Relaxed structures: TiSiO4

Hydrostatic pressure was applied to TiSiO4. The atoms and the lattice relaxed at each pressure.

TiSiO4 (F-43m), at 1.5 GPa, relaxed in PBEsol (VASP):
{"group": "F-43m", "cell": {"a": 7.875}, "sites": [["O", "16e", 0.1312, 0.1312, 0.6312], ["Si", "4d", 0.25, 0.25, 0.75], ["Ti", "4b", 0, 0, 0.5]]}

TiSiO4 (F-43m), at 3 GPa, relaxed in PBEsol (VASP):
{"group": "F-43m", "cell": {"a": 7.843}, "sites": [["O", "16e", 0.1312, 0.1312, 0.6312], ["Si", "4d", 0.25, 0.25, 0.75], ["Ti", "4b", 0, 0, 0.5]]}
